Monoclinic Ag4Cd2Si2SeS7 from first principles

This crystal was built from Ag2CdSiS4 (Pmn21) by replacing 12.5% of the S by Se in an ordered pattern.

Structure relaxed by HSE06 in our DFT code. Relaxed separately: r2SCAN (our DFT code) and the machine-learned potential PET-OMat-S.

Computing times, on virtual CPUs of a shared AMD EPYC server
Method | k-points | One run
HSE06 (our DFT code) | 2×3×3 | 2.4 min on 2 CPUs
r2SCAN (our DFT code) | 3×4×4 | 2.8 min on 1 CPU
LAK (VASP) | 3×4×4 | not given
MS-PBEl (VASP) | 3×4×4 | not given
sX-LDA (VASP) | 2×2×2 | not given
PET-OMat-S | n/a | under 1 s on 1 CPU
One run is the wall time to compute the 16-atom cell from scratch, at fixed geometry with those k-points, plus any analysis of its bands, orbitals and charges, which differs between methods. Semilocal runs correct the energies, forces and stresses of HSE06 (our DFT code) for a coarse k-mesh, and a single run's time leaves them out.

The formation energy's elemental references include the S8 molecule. The HSE06 k-mesh is coarse, which can put its gap about 0.05 eV off.

The crystal is monoclinic (Pm). Its primitive cell in fractional coordinates:
a, b, c = 7.716, 7.14, 6.652 Å; α, β, γ = 89.41°, 90°, 90°
Si 0 0.3187 0.0143
Si 0.5 0.6726 0.5174
Se 0 0.6164 0.129
S 0.5 0.3932 0.6334
S 0 0.3151 0.6941
S 0.5 0.6726 0.1974
S 0.2264 0.1746 0.1212
S 0.2764 0.8231 0.6179
S 0.7736 0.1746 0.1212
S 0.7236 0.8231 0.6179
Ag 0.2579 0.8384 0.9979
Ag 0.2597 0.1704 0.5033
Ag 0.7421 0.8384 0.9979
Ag 0.7403 0.1704 0.5033
Cd 0 0.6355 0.5279
Cd 0.5 0.3628 0.0182

Property | Method and value
Band gap (eV) | HSE06 gives 1.97, r2SCAN gives 1.34
Formation energy (eV/atom) | HSE06 gives −0.568, r2SCAN gives −0.574, PET-OMat-S gives −0.454
Volume per atom (Å³) | HSE06 gives 22.90, r2SCAN gives 22.64, PET-OMat-S gives 23.22
Bulk modulus (GPa) | PET-OMat-S gives 53

In HSE06 the gap is direct. Local-orbital WC in the program GPAW disagrees on the band gap, giving 0.72 eV. PBEsol in our DFT code disagrees on the band gap, giving 0.84 eV.

At 0 K, HSE06 finds no imaginary vibration at the zone centre. Its HSE06 energy of mixing from Ag2CdSiS4 and Ag2CdSiSe4 in the Pmn21 structure is +3 meV/atom.